Co4CdB4Pb (Cmmm)

Co4CdB4Pb was built from Fe4CdB4Pb (Cmmm; itself made from Mn2AlB2 by substitution) by replacing Fe by Co.

VASP relaxed the cell in PBE, with PBE PAW potentials (B, Co, Cd, Pb_d), a 520 eV cutoff, Gaussian smearing of 0.1 eV. A copy was also relaxed with the machine-learned potential PET-OMat-S.

Computing times, on virtual CPUs of a shared server
Method | k-points | One run
PBE (VASP) | 12×6×12 | 2.8 min on 6 CPUs
PET-OMat-S | n/a | under 1 s on 1 CPU
One run is the wall time to compute the 10-atom cell from scratch, at fixed geometry with those k-points, plus any analysis of its bands, orbitals and charges, which differs between methods.

A machine-learned potential finds that this structure, once disturbed, distorts and gains at least 50 meV per atom. The density of states is a broadened average over interpolated bands, and can be 20% or more from the value at the Fermi level itself. The properties listed below are for a state with no moment on Co.

The crystal is orthorhombic (Cmmm). Its primitive cell in POSCAR format:
Co4CdB4Pb
1.0
3.0033 0 0
0 0 5.7222
1.5017 -6.5323 0
B Co Cd Pb
4 4 1 1
Direct
0.7886 0 0.4228
0.2114 0 0.5772
0.7839 0.5 0.4322
0.2161 0.5 0.5678
0.329 0.2456 0.342
0.671 0.2456 0.658
0.329 0.7544 0.342
0.671 0.7544 0.658
0 0 0
0 0.5 0

Method | Formation energy (eV/atom) | Volume per atom (Å³) | Density of states at E_F (states/eV per atom)
PBE | 0.014 | 11.23 | 0.65
PET-OMat-S | 0.021 | 11.18 | n/a

It has no band gap in PBE, and the states at the Fermi level are mainly Co d.

At 0 K, PET-OMat-S finds it unstable, with imaginary vibration at the zone centre (down to 34i cm⁻¹).